Relaxed structures: In3GaSb4

One point defect at a time was put into In3GaSb4: Sb vacancy; Sb interstitial. The perfect cell has 32 atoms. Its lattice was held, and the atoms relaxed.

A neutral Sb vacancy in In3GaSb4 (P-43m), 32-atom cell, relaxed in PBE (VASP):
{"group": "R3m", "cell": {"a": 18.477, "c": 11.315}, "sites": [["Ga", "3a", 0, 0, 0.9438], ["Ga", "9b", 0.0018, 0.5009, 0.9959], ["In", "9b", 0.0834, 0.1668, 0.6658], ["In", "9b", 0.1319, 0.066, 0.3329], ["In", "18c", 0.0001, 0.253, 0.0069], ["Sb", "9b", 0.0833, 0.1666, 0.9205], ["Sb", "9b", 0.167, 0.334, 0.5728], ["Sb", "9b", 0.1717, 0.0858, 0.5845], ["Sb", "18c", 0.0032, 0.2435, 0.2594]]}

A neutral Sb interstitial in In3GaSb4 (P-43m), 32-atom cell, relaxed in PBE (VASP):
33
Lattice="-6.5328 -6.5328 -6.5328 -6.5328 6.5328 6.5328 6.5328 6.5328 -6.5328" pbc="T T T"
Sb 1.384 1.418 -8.232
Sb -1.619 5.007 -8.03
In -3.178 3.029 -6.71
In -3.225 -3.122 -6.586
Ga -0.113 -0.047 -6.539
Ga -0.031 6.486 -6.458
Sb 1.655 4.921 -5.073
Sb -4.9 -1.487 -4.967
Sb -1.51 1.586 -4.94
Sb -4.727 4.49 -4.849
In 3.46 6.512 -3.498
In -3.325 6.553 -3.397
In 0.14 9.562 -3.392
In 0.016 3.411 -3.346
In -3.174 0.02 -3.246
In -6.426 -3.012 -3.137
In -6.445 2.992 -3.126
Sb -1.722 11.022 -1.844
Sb 1.65 1.783 -1.688
Sb -8.031 4.921 -1.693
Sb -1.603 5.046 -1.67
Sb 1.647 7.88 -1.684
Sb -4.871 1.418 -1.421
In -3.433 3.521 -0.145
In -3.444 9.524 -0.126
Ga -0.033 6.538 -0.004
Ga -0.115 1.03 0.077
Sb -0.802 11.703 0.765
Sb -8.163 1.586 1.472
Sb -5.074 5.007 1.581
Sb -1.616 8.077 1.578
Sb -1.766 2.21 1.729
In -3.291 6.48 3.253
